Relaxed structures: ScSbO4

In ScSbO4, one O atom in 16 (next to 2 Sb and 1 Sc) was replaced by N or Se. All runs used one cell of 24 atoms, in which the atoms and the lattice relaxed.

ScSbO4 (C2/c), relaxed in HSE06 (our DFT code):
{"group": "C2/c", "cell": {"a": 6.755, "b": 10.688, "c": 4.902, "beta": 130.64}, "sites": [["O", "8f", 0.1733, 0.29, 0.1708], ["O", "8f", 0.2362, 0.4629, 0.7594], ["Sb", "4e", 0, 0.4068, 0.25], ["Sc", "4e", 0, 0.1501, 0.75]]}

ScSbO4 (C2/c), relaxed in r2SCAN+rVV10 (our DFT code):
{"group": "C2/c", "cell": {"a": 6.722, "b": 10.605, "c": 4.917, "beta": 130.49}, "sites": [["O", "8f", 0.1737, 0.2873, 0.1696], ["O", "8f", 0.24, 0.4649, 0.7559], ["Sb", "4e", 0, 0.4049, 0.25], ["Sc", "4e", 0, 0.1459, 0.75]]}

ScSbO4 (C2/c), relaxed in r2SCAN-L (VASP):
{"group": "C2/c", "cell": {"a": 6.752, "b": 10.652, "c": 4.941, "beta": 130.44}, "sites": [["O", "8f", 0.1737, 0.287, 0.1688], ["O", "8f", 0.2407, 0.4654, 0.7564], ["Sb", "4e", 0, 0.405, 0.25], ["Sc", "4e", 0, 0.1461, 0.75]]}

ScSbO4 (C2/c), relaxed in LC-ωPBE (our DFT code):
{"group": "C2/c", "cell": {"a": 6.736, "b": 10.647, "c": 4.882, "beta": 130.59}, "sites": [["O", "8f", 0.1725, 0.2903, 0.1708], ["O", "8f", 0.2349, 0.4629, 0.7576], ["Sb", "4e", 0, 0.4069, 0.25], ["Sc", "4e", 0, 0.1501, 0.75]]}

N substituting for O (next to 2 Sb and 1 Sc) in ScSbO4 (C2/c), 1 in 16, spin-polarized, relaxed in HSE06 (our DFT code):
24
Lattice="0.1832 -5.3929 3.7246 0.191 5.3839 3.7117 -6.8099 -0.005 -0.016" pbc="T T T"
O -5.804 -0.393 0.873
Sb -4.211 0.978 0.906
N -2.705 -0.495 0.986
O -4.364 -2.21 2.472
O -0.958 3.129 2.463
O -0.572 0.417 2.744
Sc -2.372 -1.712 2.839
Sb -5.811 -0.978 2.778
O -4.335 0.453 2.844
Sc -5.815 3.772 2.777
O -0.403 -2.262 3.082
O -3.857 3.137 3.062
O -6.007 2.26 4.349
O -2.55 -3.2 4.366
O -2.171 -0.439 4.587
Sc -4.041 1.641 4.638
Sc -0.536 -3.73 4.653
O -5.9 -0.421 4.686
Sb -0.611 0.994 4.651
O -5.412 -3.113 4.906
O -2.056 2.216 4.94
O -3.841 0.413 6.416
Sb -2.227 -1.027 6.464
O -0.67 0.403 6.562

N substituting for O (next to 2 Sb and 1 Sc) in ScSbO4 (C2/c), 1 in 16, spin-polarized, relaxed in PBEsol (our DFT code):
24
Lattice="0.1599 -5.3184 3.7565 0.1894 5.3193 3.7564 -6.7765 -0.0186 0.0048" pbc="T T T"
O -5.843 -0.363 0.916
Sb -4.186 0.969 0.928
N -2.648 -0.462 0.985
O -4.332 -2.233 2.5
O -0.935 3.045 2.488
Sb -5.796 -1.007 2.825
O -0.633 0.386 2.793
Sc -5.788 3.773 2.826
Sc -2.372 -1.605 2.869
O -4.272 0.404 2.885
O -0.436 -2.276 3.114
O -3.857 3.045 3.113
O -2.538 -3.124 4.4
O -5.964 2.269 4.409
Sc -0.548 -3.741 4.699
O -5.843 -0.399 4.74
O -2.228 -0.391 4.662
Sb -0.617 1.019 4.707
Sc -4.028 1.556 4.701
O -5.415 -3.033 4.971
O -2.074 2.246 5.011
Sb -2.237 -1.037 6.549
O -3.912 0.374 6.503
O -0.622 0.373 6.619

N substituting for O (next to 2 Sb and 1 Sc) in ScSbO4 (C2/c), 1 in 16, spin-polarized, relaxed in r2SCAN (our DFT code):
24
Lattice="0.173 -5.3682 3.7504 0.1903 5.3632 3.7424 -6.7965 -0.011 -0.0069" pbc="T T T"
O -5.824 -0.378 0.899
Sb -4.2 0.976 0.919
N -2.68 -0.486 0.985
O -4.355 -2.222 2.49
O -0.951 3.098 2.478
Sb -5.805 -0.99 2.807
O -0.601 0.403 2.777
Sc -5.804 3.786 2.807
Sc -2.372 -1.665 2.863
O -4.309 0.434 2.866
O -0.412 -2.271 3.108
O -3.854 3.102 3.097
O -2.547 -3.175 4.392
O -5.994 2.267 4.387
O -2.199 -0.419 4.637
Sc -0.537 -3.744 4.687
O -5.874 -0.41 4.72
Sb -0.615 1.005 4.69
Sc -4.038 1.6 4.68
O -5.41 -3.081 4.952
O -2.062 2.227 4.99
Sb -2.232 -1.033 6.519
O -3.876 0.395 6.478
O -0.648 0.388 6.603

N substituting for O (next to 2 Sb and 1 Sc) in ScSbO4 (C2/c), 1 in 16, spin-polarized, relaxed in r2SCAN+rVV10 (our DFT code):
24
Lattice="0.1659 -5.3332 3.7484 0.19 5.3299 3.7426 -6.7704 -0.0152 -0.0013" pbc="T T T"
O -5.819 -0.367 0.91
Sb -4.184 0.974 0.923
N -2.657 -0.476 0.979
O -4.338 -2.222 2.491
O -0.944 3.067 2.477
Sb -5.787 -0.996 2.811
O -0.616 0.392 2.785
Sc -5.781 3.777 2.812
Sc -2.367 -1.632 2.864
O -4.281 0.417 2.864
O -0.418 -2.268 3.107
O -3.841 3.068 3.1
O -2.539 -3.148 4.391
O -5.97 2.261 4.39
O -2.211 -0.405 4.644
Sc -0.537 -3.739 4.686
O -5.844 -0.403 4.718
Sb -0.614 1.009 4.691
Sc -4.022 1.57 4.683
O -5.395 -3.051 4.955
O -2.059 2.226 4.994
Sb -2.23 -1.036 6.518
O -3.885 0.382 6.486
O -0.638 0.377 6.597

N substituting for O (next to 2 Sb and 1 Sc) in ScSbO4 (C2/c), 1 in 16, spin-polarized, relaxed in r2SCAN-L (VASP):
24
Lattice="0.1662 -5.354 3.7661 0.1927 5.3526 3.763 -6.8019 -0.0168 -0.0026" pbc="T T T"
O -5.851 -0.364 0.912
Sb -4.201 0.975 0.926
N -2.668 -0.476 0.986
O -4.356 -2.235 2.5
O -0.946 3.076 2.489
Sb -5.813 -1 2.823
O -0.621 0.391 2.797
Sc -5.809 3.792 2.827
Sc -2.378 -1.638 2.877
O -4.295 0.415 2.88
O -0.422 -2.28 3.124
O -3.862 3.076 3.118
O -2.547 -3.157 4.408
O -5.994 2.274 4.41
Sc -0.539 -3.753 4.708
O -5.865 -0.4 4.742
O -2.223 -0.401 4.666
Sb -0.616 1.013 4.715
Sc -4.041 1.576 4.705
O -5.422 -3.059 4.981
O -2.071 2.24 5.023
O -3.904 0.379 6.516
Sb -2.24 -1.038 6.554
O -0.631 0.373 6.632

N substituting for O (next to 2 Sb and 1 Sc) in ScSbO4 (C2/c), 1 in 16, spin-polarized, relaxed in LC-ωPBE (our DFT code):
24
Lattice="0.1875 -5.3707 3.7122 0.1951 5.3623 3.7 -6.7875 -0.0048 -0.0248" pbc="T T T"
O -5.777 -0.391 0.868
Sb -4.195 0.975 0.898
N -2.697 -0.49 0.97
O -4.352 -2.198 2.458
O -0.959 3.12 2.455
O -0.562 0.415 2.741
Sc -2.36 -1.706 2.825
Sb -5.788 -0.973 2.761
O -4.32 0.453 2.821
Sc -5.792 3.756 2.76
O -3.835 3.127 3.047
O -0.393 -2.249 3.071
O -2.542 -3.188 4.348
O -5.987 2.247 4.328
Sc -0.529 -3.716 4.637
O -2.155 -0.437 4.575
Sb -0.603 0.988 4.636
Sc -4.021 1.635 4.617
O -5.876 -0.418 4.657
O -5.385 -3.103 4.884
O -2.038 2.203 4.921
Sb -2.213 -1.022 6.439
O -3.813 0.411 6.398
O -0.667 0.401 6.533

Se substituting for O (next to 2 Sb and 1 Sc) in ScSbO4 (C2/c), 1 in 16, relaxed in HSE06 (our DFT code):
24
Lattice="0.2612 -5.6344 4.0034 0.1609 5.4228 3.7095 -6.8247 0.0627 -0.0575" pbc="T T T"
O -5.798 -0.421 0.915
Sb -4.299 0.991 0.932
Se -2.193 -0.46 1.19
O -0.963 3.208 2.354
O -4.413 -2.282 2.585
Sc -5.833 3.871 2.72
Sb -5.824 -0.988 2.881
O -0.418 0.413 2.929
O -4.401 0.506 2.879
Sc -2.434 -2.147 3.129
O -3.908 3.191 3.051
O -0.381 -2.378 3.291
O -6.06 2.333 4.416
O -2.596 -3.342 4.688
O -2.17 -0.634 4.696
Sc -4.134 1.645 4.669
O -5.781 -0.454 4.814
Sb -0.577 0.915 4.792
Sc -0.481 -3.871 4.862
O -5.377 -3.293 5.129
O -2.129 2.036 5.058
Sb -2.222 -1.216 6.545
O -0.638 0.349 6.645
O -3.801 0.243 6.695

Se substituting for O (next to 2 Sb and 1 Sc) in ScSbO4 (C2/c), 1 in 16, relaxed in PBEsol (our DFT code):
24
Lattice="0.196 -5.5781 3.9895 0.1839 5.3876 3.7193 -6.8297 0.0086 -0.0212" pbc="T T T"
O -5.864 -0.401 0.922
Sb -4.278 0.968 0.962
Se -2.168 -0.495 1.185
O -0.924 3.14 2.362
O -4.44 -2.331 2.592
Sc -5.839 3.847 2.747
Sb -5.866 -1.039 2.891
O -4.404 0.441 2.913
O -0.463 0.438 2.913
O -3.935 3.112 3.099
Sc -2.483 -2.129 3.15
O -0.432 -2.379 3.282
O -6.058 2.312 4.463
O -2.617 -3.292 4.742
O -2.236 -0.597 4.682
Sc -4.149 1.543 4.725
O -5.791 -0.481 4.842
Sb -0.587 0.942 4.811
Sc -0.489 -3.885 4.855
O -5.422 -3.241 5.136
O -2.162 2.046 5.093
Sb -2.292 -1.265 6.529
O -3.87 0.238 6.687
O -0.628 0.322 6.669

Se substituting for O (next to 2 Sb and 1 Sc) in ScSbO4 (C2/c), 1 in 16, relaxed in r2SCAN (our DFT code):
24
Lattice="0.2296 -5.613 3.9961 0.1716 5.4216 3.7282 -6.8359 0.0368 -0.0391" pbc="T T T"
O -5.832 -0.41 0.921
Sb -4.299 0.987 0.951
Se -2.196 -0.481 1.189
O -0.955 3.186 2.369
O -4.435 -2.305 2.595
Sc -5.842 3.876 2.743
Sb -5.848 -1.009 2.893
O -0.427 0.437 2.928
O -4.413 0.485 2.9
Sc -2.458 -2.141 3.139
O -3.922 3.172 3.074
O -0.402 -2.372 3.294
O -6.068 2.33 4.454
O -2.615 -3.325 4.712
O -2.208 -0.611 4.694
Sc -4.149 1.585 4.722
O -5.789 -0.461 4.835
Sb -0.584 0.936 4.805
Sc -0.49 -3.887 4.874
O -5.408 -3.268 5.138
O -2.146 2.045 5.082
Sb -2.257 -1.226 6.547
O -3.838 0.261 6.703
O -0.636 0.343 6.661

Se substituting for O (next to 2 Sb and 1 Sc) in ScSbO4 (C2/c), 1 in 16, relaxed in r2SCAN+rVV10 (our DFT code):
24
Lattice="0.1912 -5.5687 3.9717 0.193 5.3947 3.7246 -6.8189 -0.0001 -0.0256" pbc="T T T"
O -5.838 -0.408 0.923
Sb -4.275 0.967 0.961
Se -2.182 -0.504 1.17
O -0.941 3.149 2.365
O -4.443 -2.326 2.588
Sc -5.838 3.845 2.752
Sb -5.853 -1.036 2.884
O -4.398 0.445 2.899
O -0.44 0.45 2.92
Sc -2.479 -2.117 3.138
O -3.915 3.127 3.084
O -0.426 -2.354 3.276
O -6.046 2.304 4.457
O -2.628 -3.3 4.713
O -2.236 -0.59 4.678
Sc -4.128 1.536 4.724
Sc -0.499 -3.884 4.848
O -5.777 -0.485 4.823
Sb -0.574 0.949 4.8
O -5.419 -3.247 5.121
O -2.139 2.039 5.083
Sb -2.292 -1.244 6.514
O -0.608 0.332 6.643
O -3.843 0.262 6.684

Se substituting for O (next to 2 Sb and 1 Sc) in ScSbO4 (C2/c), 1 in 16, relaxed in r2SCAN-L (VASP):
24
Lattice="0.2112 -5.603 4.0007 0.1805 5.4176 3.739 -6.8513 0.0198 -0.0303" pbc="T T T"
O -5.869 -0.399 0.925
Sb -4.301 0.98 0.959
Se -2.196 -0.492 1.186
O -0.944 3.167 2.375
O -4.452 -2.326 2.599
Sc -5.857 3.878 2.755
Sb -5.873 -1.026 2.9
O -0.442 0.443 2.929
O -4.419 0.461 2.913
O -3.937 3.147 3.099
Sc -2.478 -2.132 3.154
O -0.418 -2.377 3.3
O -6.08 2.332 4.473
O -2.623 -3.317 4.736
O -2.233 -0.597 4.701
Sc -4.16 1.563 4.739
O -5.801 -0.464 4.85
Sb -0.584 0.946 4.823
Sc -0.489 -3.899 4.88
O -2.158 2.048 5.112
O -5.429 -3.252 5.151
Sb -2.282 -1.245 6.556
O -3.87 0.248 6.716
O -0.622 0.327 6.683

Se substituting for O (next to 2 Sb and 1 Sc) in ScSbO4 (C2/c), 1 in 16, relaxed in LC-ωPBE (our DFT code):
24
Lattice="0.2516 -5.5957 3.9744 0.173 5.4022 3.7049 -6.7998 0.0491 -0.0611" pbc="T T T"
O -5.774 -0.418 0.908
Sb -4.276 0.979 0.929
Se -2.205 -0.471 1.17
O -0.965 3.193 2.352
O -4.404 -2.272 2.568
Sc -5.815 3.837 2.717
Sb -5.806 -0.988 2.86
O -0.407 0.427 2.915
O -4.386 0.498 2.86
O -3.88 3.182 3.038
Sc -2.425 -2.131 3.112
O -0.379 -2.352 3.271
O -6.035 2.317 4.398
O -2.592 -3.326 4.665
O -2.157 -0.617 4.676
Sc -4.104 1.634 4.654
Sc -0.483 -3.866 4.847
O -5.768 -0.453 4.782
Sb -0.567 0.918 4.769
O -2.106 2.03 5.034
O -5.36 -3.277 5.097
Sb -2.214 -1.194 6.516
O -0.632 0.355 6.61
O -3.762 0.262 6.671
